Crystal record: Ti2IrRuCu2Al2 (P-4m2)

Ti2IrRuCu2Al2 was derived from Ti2IrRhCu2Al2 (P-4m2) by replacing Rh by Ru.

r2SCAN: meta-GGA DFT (our DFT code), gave the structure
HSE06: hybrid DFT (our DFT code), relaxed for itself

Computing times, on virtual CPUs of a shared AMD EPYC server
Method | k-points | One run
r2SCAN (our DFT code) | 9×9×7 | 45 s on 1 CPU
rSCAN (GPAW) | 9×9×7 | not given
HSE06 (our DFT code) | 7×7×6 | 72 s on 4 CPUs
HSE12s (our DFT code) | 7×7×6 | 76 s on 4 CPUs
One run is the wall time to compute the 8-atom cell from scratch, at fixed geometry with those k-points, plus any analysis of its bands, orbitals and charges, which differs between methods.

The resistivity is only the part that phonons cause in a perfect, ordered crystal, by the Boltzmann equation with harmonic phonons and no thermal expansion. In tests, half of 74 compounds measured 1.1 to 2 times r2SCAN's value, or 1.2 to 2.1 times PBEsol's, in part from their defects. A quarter measured more, carbides often several times as much, and a few about a third less than was computed. Spin-orbit coupling is left out, and can matter with Ir: in tests with Ta, W, Re, Ir and Pt, leaving it out put the resistivity 4 to 36% low. With a mean free path under about 3 nm a real metal's resistivity begins to saturate. That is left out, and may be why PBEsol puts titanium's and vanadium's about 25% high. Vanadium's is 60% high in r2SCAN, which makes its coupling too strong. The mean over directions is the inverse of the mean conductivity, and is near a polycrystal's value. HSE06 tends to make a metal's bands too wide and its moments too large, so a GGA is often nearer to measurement.

data_Ti2IrRuCu2Al2
_symmetry_space_group_name_H-M 'P-4m2'
_symmetry_Int_Tables_number 115
_cell_length_a 4.27
_cell_length_b 4.27
_cell_length_c 6.058
_cell_angle_alpha 90
_cell_angle_beta 90
_cell_angle_gamma 90
loop_
_atom_site_label
_atom_site_fract_x
_atom_site_fract_y
_atom_site_fract_z
Al1 0.5 0 0.2484
Ti1 0 0.5 0.2488
Cu1 0.5 0.5 0
Cu2 0 0 0.5
Ru1 0 0 0
Ir1 0.5 0.5 0.5

Method | Formation energy (eV/atom) | Volume per atom (Å³) | Resistivity from phonons at 300 K (mean over directions), in μΩ cm
r2SCAN | −0.628 | 13.81 | 41.0
HSE06 | −0.661 | 13.81 | n/a

It has no band gap in r2SCAN. It has none in HSE06 or HSE12s either.

At 0 K, r2SCAN finds no imaginary vibration in a supercell of 144 atoms.